Relaxed structures: KCuC2

In KCuC2, every Cu atom was replaced by Ag or Au. Each began in the structure of KCuC2, and the atoms and the lattice relaxed within its symmetry.

KCuC2 (P42/mmc), relaxed in LDA (GPAW) (doubtful: it relaxed to a cell whose proportions differ from the given one's by over 8%):
{"group": "P4_2/mmc", "cell": {"a": 4.84, "c": 6.954}, "sites": [["C", "4k", 0.1285, 0.5, 0.5], ["Cu", "2b", 0.5, 0.5, 0], ["K", "2e", 0, 0, 0.25]]}

KCuC2 (P42/mmc), relaxed in r2SCAN+D4 (our DFT code):
{"group": "P4_2/mmc", "cell": {"a": 4.875, "c": 7.424}, "sites": [["C", "4k", 0.1277, 0.5, 0.5], ["Cu", "2b", 0.5, 0.5, 0], ["K", "2e", 0, 0, 0.25]]}

KCuC2 (P42/mmc), relaxed in optB88-vdW (CP2K):
{"group": "P4_2/mmc", "cell": {"a": 4.927, "c": 7.482}, "sites": [["C", "4k", 0.127, 0.5, 0.5], ["Cu", "2b", 0.5, 0.5, 0], ["K", "2e", 0, 0, 0.25]]}

KAuC2 (P42/mmc), relaxed in LDA (GPAW) (doubtful: it relaxed to a cell whose proportions differ from the given one's by over 8%):
{"group": "P4_2/mmc", "cell": {"a": 5.132, "c": 6.776}, "sites": [["Au", "2b", 0.5, 0.5, 0], ["C", "4k", 0.1205, 0.5, 0.5], ["K", "2e", 0, 0, 0.25]]}

KAuC2 (P42/mmc), relaxed in r2SCAN+D4 (our DFT code):
{"group": "P4_2/mmc", "cell": {"a": 5.147, "c": 7.286}, "sites": [["Au", "2b", 0.5, 0.5, 0], ["C", "4k", 0.1202, 0.5, 0.5], ["K", "2e", 0, 0, 0.25]]}

KAuC2 (P42/mmc), relaxed in optB88-vdW (CP2K):
{"group": "P4_2/mmc", "cell": {"a": 5.184, "c": 7.367}, "sites": [["Au", "2b", 0.5, 0.5, 0], ["C", "4k", 0.12, 0.5, 0.5], ["K", "2e", 0, 0, 0.25]]}
